Computed properties of PtCu6 (I4/mmm)

The starting structure is that of Cu (Fm-3m), with 1/7 of the Cu replaced by Pt in one ordered arrangement.

r2SCAN: meta-GGA DFT (our DFT code), gave the structure
HSE06: hybrid DFT (our DFT code), at the r2SCAN geometry
PBEsol: plane-wave DFT (our DFT code), relaxed for itself
PET-OMat-S: machine-learned potential, relaxed for itself

Computing times, on virtual CPUs of a shared AMD EPYC server
Method | k-points | One run
r2SCAN (our DFT code) | 13×13×13 | 2.6 min on 1 CPU
r2SCAN (VASP) | 13×13×13 | not given
PBEsol (our DFT code) | 13×13×13 | 92 s on 1 CPU
HSE06 (our DFT code) | 12×12×12 | 88 s on 16 CPUs
HISS (our DFT code) | 12×12×12 | 64 s on 16 CPUs
PET-OMat-S | n/a | under 1 s on 1 CPU
One run is the wall time to compute the 7-atom cell from scratch, at fixed geometry with those k-points, plus any analysis of its bands, orbitals and charges, which differs between methods.

HSE06 tends to make a metal's bands too wide and its moments too large, so a GGA is often nearer to measurement. The density of states is a broadened average over interpolated bands, and can be 20% or more from the value at the Fermi level itself.

data_PtCu6
_symmetry_space_group_name_H-M 'I4/mmm'
_symmetry_Int_Tables_number 139
_cell_length_a 2.727
_cell_length_b 2.727
_cell_length_c 22.71
_cell_angle_alpha 90
_cell_angle_beta 90
_cell_angle_gamma 90
loop_
_atom_site_label
_atom_site_fract_x
_atom_site_fract_y
_atom_site_fract_z
Cu1 0 0 0.3528
Cu2 0 0 0.0784
Cu3 0 0 0.2156
Pt1 0 0 0.5

At 0 K, PBEsol finds no imaginary vibration at the zone centre.

Property | r2SCAN | HSE06 | PBEsol | PET-OMat-S
Formation energy (eV/atom) | −0.042 | n/a | −0.030 | −0.039
Volume per atom (Å³) | 12.06 | n/a | 11.92 | 12.42
Bulk modulus (GPa) | n/a | n/a | 179 | 154
Density of states at E_F (states/eV per atom) | 0.32 | 0.24 | 0.35 | n/a
Highest phonon at Γ (cm⁻¹) | n/a | n/a | 256 | 244

It has no band gap in r2SCAN. It has none in HSE06 or HISS either.